Crystal record: Ti2Zn (P-62m)

This crystal was modelled from Ti2Al (P-62m) by replacing Al by Zn.

Structure relaxed by r2SCAN in our DFT code. Relaxed separately: the hybrid HSE06 (our DFT code) and PBEsol (our DFT code).

Computing times, on virtual CPUs of a shared Intel Xeon server
Method | k-points | One run
r2SCAN (our DFT code) | 8×8×8 | 84 s on 1 CPU
PBEsol (our DFT code) | 8×8×8 | 51 s on 1 CPU
r2SCAN (our DFT code, second run) | 8×8×8 | 48 s on 1 CPU
HSEsol (our DFT code) | 7×7×7 | 1.9 min on 4 CPUs
HSE06 (our DFT code) | 7×7×7 | 90 s on 4 CPUs
One run is the wall time to compute the 6-atom cell from scratch, at fixed geometry with those k-points, plus any analysis of its bands, orbitals and charges, which differs between methods.

The plasma energy is the unscreened one, from the bands' slopes on the Fermi surface, which was sampled on a fine grid of its own, and not on the k-mesh. It is not the plasmon's energy, which is shifted by transitions between bands. Among metals that have been measured, Drude fits to optical data mostly come within 10% of such values for simple and noble metals. They are up to about 40% lower for transition metals and their compounds, and lower still for strongly correlated ones. The mean over directions is a root mean square. The product ρλ of resistivity and mean free path follows from the Fermi surface alone, which was sampled on a fine grid of its own, and not on the k-mesh. It assumes one mean free path λ for all electrons, and gives neither ρ nor λ by itself. The smaller it is, the less resistivity a thin film's or wire's surfaces add. As a guide to real films it is rough: among metals that have been measured, fits to resistivity against thickness match it for some, and are larger for most, at times tenfold. The mean over directions is a harmonic one. HSE06 tends to make a metal's bands too wide and its moments too large, so a GGA is often nearer to measurement. A review of the runs doubts the volume per atom from HSEsol (our DFT code), as the cell's symmetry or starting geometry may have kept it from a lower structure.

Hexagonal, P-62m (No. 189), with a = 4.909 Å, c = 4.629 Å
Zn 2c (1/3, 2/3, 0)
Ti 1a (0, 0, 0), 3g (0, 0.3773, 1/2)

Property | r2SCAN | HSE06 | PBEsol
Formation energy (eV/atom) | −0.003 | 0.046 | −0.012
Volume per atom (Å³) | 16.10 | 16.49 | 15.64
Drude plasma energy (mean over directions), in eV | 2.70 | n/a | 2.73
Resistivity times mean free path, ρλ (mean over directions), in 10⁻¹⁶ Ω m² | 12.9 | n/a | 12.7

It has no band gap in r2SCAN, and the states at the Fermi level are mainly Ti d. It has none in HSEsol or HSE06 either.

At 0 K, PBEsol finds it unstable against strain, though PBEsol in the program VASP finds no imaginary vibration at the zone centre.